Crystal record: Ga3B5N6P2 (P3m1)

This crystal was modelled from Al3B5N6P2 (P3m1; itself made from BN by substitution) by replacing Al by Ga.

How was it computed?
r2SCAN+rVV10: meta-GGA DFT (our DFT code), gave the structure
HSE06: hybrid DFT (our DFT code), at the r2SCAN+rVV10 geometry
rVV10: plane-wave DFT (our DFT code), relaxed for itself

Computing times, on virtual CPUs of a shared Intel Xeon (Granite Rapids) server
Method | k-points | One run
r2SCAN+rVV10 (our DFT code) | 13×13×1 | 76 s on 2 CPUs
r2SCAN+rVV10 (VASP) | 13×13×1 | not given
rVV10 (our DFT code) | 13×13×1 | 2.9 min on 1 CPU
r2SCAN+rVV10+SOC (our DFT code) | 13×13×1 | 4.7 min on 2 CPUs
HSE06 (our DFT code) | 6×6×1 | 1.8 min on 2 CPUs
One run is the wall time to compute the 16-atom cell from scratch, at fixed geometry with those k-points, plus any analysis of its bands, orbitals and charges, which differs between methods.

A machine-learned potential finds that this structure, once disturbed, distorts and gains at least 298 meV per atom. The formation energy's elemental references include orthorhombic P.

Where are the atoms?
The crystal is trigonal (P3m1). Its primitive cell in extended XYZ format, in Å:
16
Lattice="2.9958 0 0 -1.4979 2.5944 0 0 0 27.498" pbc="T T T"
B 0 1.73 5.202
B 0 1.73 1.577
B 0 1.73 12.075
B 0 1.73 25.671
B 0 1.73 22.352
N 0 0 8.685
N 1.498 0.865 12.075
N 0 0 15.46
N 1.498 0.865 18.956
N 0 0 22.352
N 1.498 0.865 25.667
Ga 0 1.73 8.682
Ga 0 1.73 18.962
Ga 0 1.73 15.467
P 0 0 1.565
P 1.498 0.865 5.235

Ga has 3 N at 1.73 Å.

What does the calculation predict?
Property | r2SCAN+rVV10 | HSE06 | rVV10
Band gap (eV) | 0.20 | 0.37 | 0.14
Formation energy (eV/atom) | 0.087 | n/a | 0.148
Volume per atom (Å³) | 13.36 | n/a | 13.85

The r2SCAN+rVV10 gap is so narrow that the bands may be crossed or inverted. The hybrid HSE06@PBE in the program GPAW has no result, as it needs a gap in the underlying bands, and they have none.

What is known of its stability?
In r2SCAN+rVV10 it is unstable against its elements.